Crystal record: RbMnInF6 (Imma)

The starting structure is that of CsMgInF6 (Imma), with Mg replaced by Mn, and Cs replaced by Rb.

Method
VASP relaxed the atoms and the lattice in PBE+U, with PBE PAW potentials (F, Mn_pv, Rb_sv, In_d), a 520 eV cutoff, Gaussian smearing of 0.05 eV, U = 3.9 eV on Mn d and 4×4×4 k-points along the computed cell's own vectors. r2SCAN was run once at that geometry, with no U, from the same starting spins. The spins are collinear and spin–orbit coupling is left out, so no moment has an orbital part. An atom's moment is the part within a sphere round it, so the atoms' moments needn't add up to the cell's. In a test, such moments on V to Ni lay typically 0.2 to 0.4 μB from measured ordered moments. In a test, a search of spin orders like the one below ended with antiparallel spins for three in four known antiferromagnets, and with parallel ones for seven in eight ferromagnets.

Computing times, on virtual CPUs of a shared Intel Xeon server
Method | k-points | Work | Runs | Total CPU time
PBE+U (VASP) | 4×4×4 | 1 cell of 18 atoms, relaxed | 5 | 3 h
r2SCAN (VASP) | 4×4×4 | 1 cell of 18 atoms, fixed geometry | 1 | 86 min
A total includes any relaxation, mostly from another method's geometry, and further runs for band edges, spin states, other properties or references, whose cells and meshes can differ.

A machine-learned potential finds that the relaxed structure, once disturbed, distorts and gains about 11 meV per atom or more. The PBE+U formation energy is against the pure elements, each relaxed by the same method but with no U on Mn. It includes the fitted corrections of Wang et al. (2021) that the Materials Project uses: −0.462 eV for each F and −1.668 eV for each Mn. In a test on known compounds, such values lay typically 0.05 eV per atom from measured enthalpies, and over 0.18 in one case of ten. It doesn't show whether the crystal is stable against other compounds.

Structure
The crystal is orthorhombic (Imma). Its 18-atom cell in POSCAR format:
RbMnInF6
1.0
-3.8314 3.9875 5.5987
3.8314 -3.9875 5.5987
3.8314 3.9875 -5.5987
F Mn Rb In
12 2 2 2
Direct
0.5647 0.321 0.6464
0.8254 0.679 0.7437
0.4353 0.0817 0.7563
0.1746 0.9183 0.8536
0.4353 0.679 0.3536
0.1746 0.321 0.2563
0.5647 0.9183 0.2437
0.8254 0.0817 0.1464
0.8199 0.0699 0.75
0.1801 0.9301 0.25
0.5705 0.3205 0.25
0.4295 0.6795 0.75
0.5 0 0
0.5 0.5 0.5
0.8269 0.5769 0.25
0.1731 0.4231 0.75
0.5 0 0.5
0 0 0

Spin moments in μB, in the same order of atoms:
PBE+U: −0.02 −0.02 0.02 0.02 −0.02 −0.02 0.02 0.02 0.00 0.00 0.00 0.00 4.67 −4.67 0.00 0.00 0.00 0.00
r2SCAN: −0.02 −0.02 0.02 0.02 −0.02 −0.02 0.02 0.02 0.00 0.00 0.00 0.00 4.61 −4.61 0.00 0.00 0.00 0.00

Results
Property | Method and value
Net spin moment of the 18-atom cell | PBE+U gives 0.00 μB, r2SCAN gives 0.00 μB
Formation energy | PBE+U gives −2.954 eV/atom
Volume | PBE+U gives 19.01 Å³ per atom

In PBE+U the state given has antiparallel spins that cancel, and a gap at the computed k-points. Its spins started with sizes of 5 μB on Mn. The crystal was first relaxed from a start with parallel spins, and one other pattern of signs was then tried at that geometry. That lay 7 meV per atom of Mn below the first state, so it was relaxed in its turn and is the one given. The first had parallel spins, with a net moment of 10.00 μB for this cell. So small a difference leaves the true order open. The relaxation kept the symmetry of the atoms and their starting spins. Any distortions of under 0.02 Å were then averaged out.